Relaxed structures: ScNi2Al

In ScNi2Al, every Sc atom was replaced by Mg or Y. Each began in the structure of ScNi2Al, and the atoms and the lattice relaxed within its symmetry.

ScNi2Al (P63/mmc), relaxed in PBEsol (our DFT code):
{"group": "P6_3/mmc", "cell": {"a": 4.053, "c": 7.95}, "sites": [["Al", "2a", 0, 0, 0], ["Ni", "4f", "1/3", "2/3", 0.5827], ["Sc", "2c", "1/3", "2/3", 0.25]]}

ScNi2Al (P63/mmc), relaxed in rev-vdW-DF2 (VASP):
{"group": "P6_3/mmc", "cell": {"a": 4.071, "c": 8.032}, "sites": [["Al", "2a", 0, 0, 0], ["Ni", "4f", "1/3", "2/3", 0.5831], ["Sc", "2c", "1/3", "2/3", 0.25]]}

ScNi2Al (P63/mmc), relaxed in LAK (VASP):
{"group": "P6_3/mmc", "cell": {"a": 4.098, "c": 8.21}, "sites": [["Al", "2a", 0, 0, 0], ["Ni", "4f", "1/3", "2/3", 0.581], ["Sc", "2c", "1/3", "2/3", 0.25]]}

ScNi2Al (P63/mmc), relaxed in MS-B86bl (VASP):
{"group": "P6_3/mmc", "cell": {"a": 4.071, "c": 8.117}, "sites": [["Al", "2a", 0, 0, 0], ["Ni", "4f", "1/3", "2/3", 0.581], ["Sc", "2c", "1/3", "2/3", 0.25]]}

ScNi2Al (P63/mmc), relaxed in HSE06 (our DFT code):
{"group": "P6_3/mmc", "cell": {"a": 4.055, "c": 8.106}, "sites": [["Al", "2a", 0, 0, 0], ["Ni", "4f", "1/3", "2/3", 0.5795], ["Sc", "2c", "1/3", "2/3", 0.25]]}

ScNi2Al (P63/mmc), relaxed in HSEsol (our DFT code):
{"group": "P6_3/mmc", "cell": {"a": 4.021, "c": 8.014}, "sites": [["Al", "2a", 0, 0, 0], ["Ni", "4f", "1/3", "2/3", 0.5803], ["Sc", "2c", "1/3", "2/3", 0.25]]}

MgNi2Al (P63/mmc), relaxed in rev-vdW-DF2 (VASP):
{"group": "P6_3/mmc", "cell": {"a": 4.058, "c": 7.797}, "sites": [["Al", "2a", 0, 0, 0], ["Mg", "2c", "1/3", "2/3", 0.25], ["Ni", "4f", "1/3", "2/3", 0.5795]]}

MgNi2Al (P63/mmc), relaxed in LAK (VASP):
{"group": "P6_3/mmc", "cell": {"a": 4.088, "c": 7.853}, "sites": [["Al", "2a", 0, 0, 0], ["Mg", "2c", "1/3", "2/3", 0.25], ["Ni", "4f", "1/3", "2/3", 0.5769]]}

MgNi2Al (P63/mmc), relaxed in MS-B86bl (VASP):
{"group": "P6_3/mmc", "cell": {"a": 4.059, "c": 7.808}, "sites": [["Al", "2a", 0, 0, 0], ["Mg", "2c", "1/3", "2/3", 0.25], ["Ni", "4f", "1/3", "2/3", 0.5781]]}

MgNi2Al (P63/mmc), relaxed in HSEsol (our DFT code):
{"group": "P6_3/mmc", "cell": {"a": 4.021, "c": 7.705}, "sites": [["Al", "2a", 0, 0, 0], ["Mg", "2c", "1/3", "2/3", 0.25], ["Ni", "4f", "1/3", "2/3", 0.5757]]}

YNi2Al (P63/mmc), relaxed in PBEsol (our DFT code):
{"group": "P6_3/mmc", "cell": {"a": 4.107, "c": 8.819}, "sites": [["Al", "2a", 0, 0, 0], ["Ni", "4f", "1/3", "2/3", 0.5608], ["Y", "2c", "1/3", "2/3", 0.25]]}

YNi2Al (P63/mmc), relaxed in rev-vdW-DF2 (VASP):
{"group": "P6_3/mmc", "cell": {"a": 4.13, "c": 8.859}, "sites": [["Al", "2a", 0, 0, 0], ["Ni", "4f", "1/3", "2/3", 0.563], ["Y", "2c", "1/3", "2/3", 0.25]]}

YNi2Al (P63/mmc), relaxed in LAK (VASP):
{"group": "P6_3/mmc", "cell": {"a": 4.171, "c": 9.114}, "sites": [["Al", "2a", 0, 0, 0], ["Ni", "4f", "1/3", "2/3", 0.5579], ["Y", "2c", "1/3", "2/3", 0.25]]}

YNi2Al (P63/mmc), relaxed in MS-B86bl (VASP):
{"group": "P6_3/mmc", "cell": {"a": 4.124, "c": 9.009}, "sites": [["Al", "2a", 0, 0, 0], ["Ni", "4f", "1/3", "2/3", 0.5581], ["Y", "2c", "1/3", "2/3", 0.25]]}

YNi2Al (P63/mmc), relaxed in HSE06 (our DFT code):
{"group": "P6_3/mmc", "cell": {"a": 4.131, "c": 8.896}, "sites": [["Al", "2a", 0, 0, 0], ["Ni", "4f", "1/3", "2/3", 0.5604], ["Y", "2c", "1/3", "2/3", 0.25]]}

YNi2Al (P63/mmc), relaxed in HSEsol (our DFT code):
{"group": "P6_3/mmc", "cell": {"a": 4.098, "c": 8.776}, "sites": [["Al", "2a", 0, 0, 0], ["Ni", "4f", "1/3", "2/3", 0.5613], ["Y", "2c", "1/3", "2/3", 0.25]]}

YNi2Al (P63/mmc), held on the lattice of ScNi2Al, relaxed in r2SCAN (our DFT code):
{"group": "P6_3/mmc", "cell": {"a": 4.058, "c": 8.062}, "sites": [["Al", "2a", 0, 0, 0], ["Ni", "4f", "1/3", "2/3", 0.5748], ["Y", "2c", "1/3", "2/3", 0.25]]}

YNi2Al (P63/mmc), held on the lattice of ScNi2Al, relaxed in PBEsol (our DFT code):
{"group": "P6_3/mmc", "cell": {"a": 4.053, "c": 7.95}, "sites": [["Al", "2a", 0, 0, 0], ["Ni", "4f", "1/3", "2/3", 0.5776], ["Y", "2c", "1/3", "2/3", 0.25]]}

YNi2Al (P63/mmc), held on the lattice of ScNi2Al, relaxed in rev-vdW-DF2 (VASP):
{"group": "P6_3/mmc", "cell": {"a": 4.071, "c": 8.032}, "sites": [["Al", "2a", 0, 0, 0], ["Ni", "4f", "1/3", "2/3", 0.5777], ["Y", "2c", "1/3", "2/3", 0.25]]}

YNi2Al (P63/mmc), held on the lattice of ScNi2Al, relaxed in LAK (VASP):
{"group": "P6_3/mmc", "cell": {"a": 4.098, "c": 8.209}, "sites": [["Al", "2a", 0, 0, 0], ["Ni", "4f", "1/3", "2/3", 0.5732], ["Y", "2c", "1/3", "2/3", 0.25]]}

YNi2Al (P63/mmc), held on the lattice of ScNi2Al, relaxed in MS-B86bl (VASP):
{"group": "P6_3/mmc", "cell": {"a": 4.07, "c": 8.117}, "sites": [["Al", "2a", 0, 0, 0], ["Ni", "4f", "1/3", "2/3", 0.574], ["Y", "2c", "1/3", "2/3", 0.25]]}

YNi2Al (P63/mmc), held on the lattice of ScNi2Al, relaxed in HSE06 (our DFT code):
{"group": "P6_3/mmc", "cell": {"a": 4.055, "c": 8.105}, "sites": [["Al", "2a", 0, 0, 0], ["Ni", "4f", "1/3", "2/3", 0.5728], ["Y", "2c", "1/3", "2/3", 0.25]]}

YNi2Al (P63/mmc), held on the lattice of ScNi2Al, relaxed in HSEsol (our DFT code):
{"group": "P6_3/mmc", "cell": {"a": 4.022, "c": 8.012}, "sites": [["Al", "2a", 0, 0, 0], ["Ni", "4f", "1/3", "2/3", 0.5735], ["Y", "2c", "1/3", "2/3", 0.25]]}
